Relaxed structures: WPdNi4

One point defect at a time was put into WPdNi4: Ni-on-Pd antisite; W vacancy. The perfect cell has 24 atoms. Its lattice was held, and the atoms relaxed.

WPdNi4 (F-43m), relaxed in PBEsol (our DFT code):
{"group": "F-43m", "cell": {"a": 6.541}, "sites": [["Ni", "16e", 0.1252, 0.1252, 0.6252], ["Pd", "4c", 0.25, 0.25, 0.25], ["W", "4a", 0, 0, 0]]}

WPdNi4 (F-43m), relaxed in rVV10 (VASP):
{"group": "F-43m", "cell": {"a": 6.672}, "sites": [["Ni", "16e", 0.1252, 0.1252, 0.6252], ["Pd", "4c", 0.25, 0.25, 0.25], ["W", "4a", 0, 0, 0]]}

WPdNi4 (F-43m), relaxed in r2SCAN+rVV10 (our DFT code):
{"group": "F-43m", "cell": {"a": 6.539}, "sites": [["Ni", "16e", 0.1252, 0.1252, 0.6252], ["Pd", "4c", 0.25, 0.25, 0.25], ["W", "4a", 0, 0, 0]]}

A neutral Ni-on-Pd antisite in WPdNi4 (F-43m), 24-atom cell, relaxed in r2SCAN (our DFT code):
{"group": "P-43m", "cell": {"a": 6.56}, "sites": [["Ni", "1b", 0.5, 0.5, 0.5], ["Ni", "4e", 0.125, 0.125, 0.875], ["Ni", "12i", 0.1271, 0.3763, 0.6237], ["Pd", "3d", 0, 0, 0.5], ["W", "4e", 0.2546, 0.2546, 0.2546]]}

A neutral Ni-on-Pd antisite in WPdNi4 (F-43m), 24-atom cell, relaxed in PBEsol (our DFT code):
{"group": "P-43m", "cell": {"a": 6.541}, "sites": [["Ni", "1b", 0.5, 0.5, 0.5], ["Ni", "4e", 0.125, 0.125, 0.875], ["Ni", "12i", 0.127, 0.3762, 0.6238], ["Pd", "3d", 0, 0, 0.5], ["W", "4e", 0.254, 0.254, 0.254]]}

A neutral Ni-on-Pd antisite in WPdNi4 (F-43m), 24-atom cell, relaxed in rVV10 (VASP):
{"group": "P-43m", "cell": {"a": 6.672}, "sites": [["Ni", "1b", 0.5, 0.5, 0.5], ["Ni", "4e", 0.125, 0.125, 0.875], ["Ni", "12i", 0.1271, 0.3763, 0.6237], ["Pd", "3d", 0, 0, 0.5], ["W", "4e", 0.2544, 0.2544, 0.2544]]}

A neutral Ni-on-Pd antisite in WPdNi4 (F-43m), 24-atom cell, relaxed in r2SCAN+rVV10 (our DFT code):
{"group": "P-43m", "cell": {"a": 6.539}, "sites": [["Ni", "1b", 0.5, 0.5, 0.5], ["Ni", "4e", 0.125, 0.125, 0.875], ["Ni", "12i", 0.1271, 0.3762, 0.6238], ["Pd", "3d", 0, 0, 0.5], ["W", "4e", 0.2544, 0.2544, 0.2544]]}

A neutral W vacancy in WPdNi4 (F-43m), 24-atom cell, relaxed in r2SCAN (our DFT code):
{"group": "P-43m", "cell": {"a": 6.56}, "sites": [["Ni", "4e", 0.375, 0.375, 0.625], ["Ni", "12i", 0.1264, 0.1264, 0.6222], ["Pd", "4e", 0.2526, 0.2526, 0.2526], ["W", "3c", 0, 0.5, 0.5]]}

A neutral W vacancy in WPdNi4 (F-43m), 24-atom cell, relaxed in PBEsol (our DFT code):
{"group": "P-43m", "cell": {"a": 6.541}, "sites": [["Ni", "4e", 0.3751, 0.3751, 0.6249], ["Ni", "12i", 0.1264, 0.1264, 0.6222], ["Pd", "4e", 0.2528, 0.2528, 0.2528], ["W", "3c", 0, 0.5, 0.5]]}

A neutral W vacancy in WPdNi4 (F-43m), 24-atom cell, relaxed in rVV10 (VASP):
{"group": "P-43m", "cell": {"a": 6.672}, "sites": [["Ni", "4e", 0.375, 0.375, 0.625], ["Ni", "12i", 0.1264, 0.1264, 0.6225], ["Pd", "4e", 0.2524, 0.2524, 0.2524], ["W", "3c", 0, 0.5, 0.5]]}

A neutral W vacancy in WPdNi4 (F-43m), 24-atom cell, relaxed in r2SCAN+rVV10 (our DFT code):
{"group": "P-43m", "cell": {"a": 6.539}, "sites": [["Ni", "4e", 0.375, 0.375, 0.625], ["Ni", "12i", 0.1262, 0.1262, 0.6226], ["Pd", "4e", 0.2524, 0.2524, 0.2524], ["W", "3c", 0, 0.5, 0.5]]}
